Relaxed structures: LaCN2Cl

In LaCN2Cl, every Cl atom was replaced by Br or I. Each began in the structure of LaCN2Cl, and the atoms and the lattice relaxed within its symmetry.

LaCN2Cl (P21/m), relaxed in r2SCAN+rVV10 (our DFT code):
{"group": "P2_1/m", "cell": {"a": 5.321, "b": 4.022, "c": 7.529, "beta": 100.66}, "sites": [["C", "2e", 0.347, 0.75, 0.8591], ["Cl", "2e", 0.2564, 0.25, 0.5447], ["La", "2e", 0.1778, 0.75, 0.2366], ["N", "2e", 0.1218, 0.75, 0.8805], ["N", "2e", 0.431, 0.25, 0.1579]]}

LaCN2Cl (P21/m), relaxed in LDA (CP2K):
{"group": "P2_1/m", "cell": {"a": 5.282, "b": 3.969, "c": 7.394, "beta": 101.03}, "sites": [["C", "2e", 0.3477, 0.75, 0.8589], ["Cl", "2e", 0.2571, 0.25, 0.5461], ["La", "2e", 0.1763, 0.75, 0.2375], ["N", "2e", 0.1207, 0.75, 0.8805], ["N", "2e", 0.4285, 0.25, 0.1585]]}

LaCN2Br (P21/m), relaxed in r2SCAN+rVV10 (our DFT code):
{"group": "P2_1/m", "cell": {"a": 5.381, "b": 4.07, "c": 7.781, "beta": 100.04}, "sites": [["Br", "2e", 0.2599, 0.25, 0.548], ["C", "2e", 0.3486, 0.75, 0.8636], ["La", "2e", 0.1764, 0.75, 0.2252], ["N", "2e", 0.1247, 0.75, 0.8836], ["N", "2e", 0.4309, 0.25, 0.1518]]}

LaCN2Br (P21/m), relaxed in LDA (CP2K):
{"group": "P2_1/m", "cell": {"a": 5.342, "b": 4.008, "c": 7.658, "beta": 100.38}, "sites": [["Br", "2e", 0.2605, 0.25, 0.5485], ["C", "2e", 0.3492, 0.75, 0.8633], ["La", "2e", 0.1746, 0.75, 0.2258], ["N", "2e", 0.1234, 0.75, 0.8831], ["N", "2e", 0.4283, 0.25, 0.1519]]}

LaCN2I (P21/m), relaxed in PBEsol (our DFT code):
{"group": "P2_1/m", "cell": {"a": 5.479, "b": 4.096, "c": 8.104, "beta": 99.36}, "sites": [["C", "2e", 0.3493, 0.75, 0.8689], ["I", "2e", 0.2629, 0.25, 0.5545], ["La", "2e", 0.1765, 0.75, 0.2107], ["N", "2e", 0.1278, 0.75, 0.8886], ["N", "2e", 0.4324, 0.25, 0.1465]]}

LaCN2I (P21/m), relaxed in r2SCAN+rVV10 (our DFT code):
{"group": "P2_1/m", "cell": {"a": 5.496, "b": 4.15, "c": 8.184, "beta": 99.17}, "sites": [["C", "2e", 0.3503, 0.75, 0.8708], ["I", "2e", 0.2632, 0.25, 0.5568], ["La", "2e", 0.1769, 0.75, 0.2092], ["N", "2e", 0.13, 0.75, 0.8897], ["N", "2e", 0.4328, 0.25, 0.1437]]}

LaCN2I (P21/m), relaxed in LDA (CP2K):
{"group": "P2_1/m", "cell": {"a": 5.46, "b": 4.072, "c": 8.054, "beta": 99.64}, "sites": [["C", "2e", 0.3502, 0.75, 0.8698], ["I", "2e", 0.2636, 0.25, 0.5553], ["La", "2e", 0.1748, 0.75, 0.2103], ["N", "2e", 0.128, 0.75, 0.8884], ["N", "2e", 0.4311, 0.25, 0.1444]]}

LaCN2Br (P21/m), held on the lattice of LaCN2Cl, relaxed in r2SCAN (our DFT code):
{"group": "P2_1/m", "cell": {"a": 5.338, "b": 4.036, "c": 7.588, "beta": 100.45}, "sites": [["Br", "2e", 0.261, 0.25, 0.5493], ["C", "2e", 0.3497, 0.75, 0.8634], ["La", "2e", 0.1753, 0.75, 0.2267], ["N", "2e", 0.1238, 0.75, 0.8814], ["N", "2e", 0.4279, 0.25, 0.1497]]}

LaCN2Br (P21/m), held on the lattice of LaCN2Cl, relaxed in PBEsol (our DFT code):
{"group": "P2_1/m", "cell": {"a": 5.306, "b": 3.989, "c": 7.468, "beta": 100.68}, "sites": [["Br", "2e", 0.2616, 0.25, 0.55], ["C", "2e", 0.35, 0.75, 0.8628], ["La", "2e", 0.1745, 0.75, 0.2279], ["N", "2e", 0.1214, 0.75, 0.8803], ["N", "2e", 0.425, 0.25, 0.15]]}

LaCN2Br (P21/m), held on the lattice of LaCN2Cl, relaxed in r2SCAN+rVV10 (our DFT code):
{"group": "P2_1/m", "cell": {"a": 5.322, "b": 4.021, "c": 7.529, "beta": 100.62}, "sites": [["Br", "2e", 0.2616, 0.25, 0.5501], ["C", "2e", 0.3502, 0.75, 0.8636], ["La", "2e", 0.1749, 0.75, 0.2273], ["N", "2e", 0.1232, 0.75, 0.8804], ["N", "2e", 0.4264, 0.25, 0.1484]]}

LaCN2Br (P21/m), held on the lattice of LaCN2Cl, relaxed in LDA (CP2K):
{"group": "P2_1/m", "cell": {"a": 5.282, "b": 3.97, "c": 7.394, "beta": 101.05}, "sites": [["Br", "2e", 0.2625, 0.25, 0.5512], ["C", "2e", 0.3515, 0.75, 0.8635], ["La", "2e", 0.1731, 0.75, 0.2278], ["N", "2e", 0.1223, 0.75, 0.8796], ["N", "2e", 0.4228, 0.25, 0.1479]]}
